Relaxed structures: Ti3C2

In Ti3C2, every Ti atom was replaced by Zr or Hf. Each began in the structure of Ti3C2, and the atoms and the lattice relaxed within its symmetry.

Zr3C2 (P63/mmc), held on the lattice of Ti3C2, relaxed in r2SCAN (VASP):
{"group": "P6_3/mmc", "cell": {"a": 3.067, "c": 15.131}, "sites": [["C", "4f", "1/3", "2/3", 0.0893], ["Zr", "2a", 0, 0, 0], ["Zr", "4f", "1/3", "2/3", 0.6678]]}

Zr3C2 (P63/mmc), held on the lattice of Ti3C2, relaxed in PBEsol (GPAW):
{"group": "P6_3/mmc", "cell": {"a": 3.044, "c": 14.978}, "sites": [["C", "4f", "1/3", "2/3", 0.0896], ["Zr", "2a", 0, 0, 0], ["Zr", "4f", "1/3", "2/3", 0.6684]]}
